Relaxed structures: InAlAsSb

A uniaxial stress strained InAlAsSb along [0001]. Positive strain is tensile. Indices refer to the conventional cell of the ordered crystal (R3m). The atoms and the rest of the lattice relaxed, so that the only stress is the imposed one.

InAlAsSb (R3m), relaxed in PBE+D3(BJ) (SIESTA):
{"group": "R3m", "cell": {"a": 4.358, "c": 21.242}, "sites": [["Al", "3a", 0, 0, 0.0043], ["As", "3a", 0, 0, 0.1204], ["In", "3a", 0, 0, 0.4959], ["Sb", "3a", 0, 0, 0.6295]]}

InAlAsSb (R3m), -0.5% uniaxial strain along [0001], relaxed in PBE (VASP):
{"group": "R3m", "cell": {"a": 4.4, "c": 21.301}, "sites": [["Al", "3a", 0, 0, 0.0045], ["As", "3a", 0, 0, 0.1206], ["In", "3a", 0, 0, 0.4954], ["Sb", "3a", 0, 0, 0.6295]]}

InAlAsSb (R3m), -0.5% uniaxial strain along [0001], relaxed in r2SCAN (VASP):
{"group": "R3m", "cell": {"a": 4.353, "c": 21.082}, "sites": [["Al", "3a", 0, 0, 0.9954], ["As", "3a", 0, 0, 0.8793], ["In", "3a", 0, 0, 0.5047], ["Sb", "3a", 0, 0, 0.3707]]}

InAlAsSb (R3m), -1% uniaxial strain along [0001], relaxed in PBE (VASP):
{"group": "R3m", "cell": {"a": 4.405, "c": 21.194}, "sites": [["Al", "3a", 0, 0, 0.0043], ["As", "3a", 0, 0, 0.1208], ["In", "3a", 0, 0, 0.4952], ["Sb", "3a", 0, 0, 0.6297]]}

InAlAsSb (R3m), -1% uniaxial strain along [0001], relaxed in r2SCAN (VASP):
{"group": "R3m", "cell": {"a": 4.358, "c": 20.976}, "sites": [["Al", "3a", 0, 0, 0.9955], ["As", "3a", 0, 0, 0.8791], ["In", "3a", 0, 0, 0.5048], ["Sb", "3a", 0, 0, 0.3705]]}

InAlAsSb (R3m), -1.5% uniaxial strain along [0001], relaxed in PBE (VASP):
{"group": "R3m", "cell": {"a": 4.41, "c": 21.087}, "sites": [["Al", "3a", 0, 0, 0.9958], ["As", "3a", 0, 0, 0.879], ["In", "3a", 0, 0, 0.505], ["Sb", "3a", 0, 0, 0.3701]]}

InAlAsSb (R3m), -1.5% uniaxial strain along [0001], relaxed in r2SCAN (VASP):
{"group": "R3m", "cell": {"a": 4.362, "c": 20.87}, "sites": [["Al", "3a", 0, 0, 0.0043], ["As", "3a", 0, 0, 0.1211], ["In", "3a", 0, 0, 0.495], ["Sb", "3a", 0, 0, 0.6296]]}

InAlAsSb (R3m), -1.5% uniaxial strain along [0001], relaxed in PBE+D3(BJ) (SIESTA):
{"group": "R3m", "cell": {"a": 4.373, "c": 20.924}, "sites": [["Al", "3a", 0, 0, 0.9962], ["As", "3a", 0, 0, 0.8791], ["In", "3a", 0, 0, 0.5047], ["Sb", "3a", 0, 0, 0.37]]}

InAlAsSb (R3m), -1.5% uniaxial strain along [0001], other dimensions held, relaxed in PBE (VASP):
{"group": "R3m", "cell": {"a": 4.396, "c": 21.087}, "sites": [["Al", "3a", 0, 0, 0.0042], ["As", "3a", 0, 0, 0.1209], ["In", "3a", 0, 0, 0.4951], ["Sb", "3a", 0, 0, 0.6298]]}

InAlAsSb (R3m), -1.5% uniaxial strain along [0001], other dimensions held, relaxed in r2SCAN (VASP):
{"group": "R3m", "cell": {"a": 4.348, "c": 20.87}, "sites": [["Al", "3a", 0, 0, 0.9956], ["As", "3a", 0, 0, 0.879], ["In", "3a", 0, 0, 0.5049], ["Sb", "3a", 0, 0, 0.3705]]}
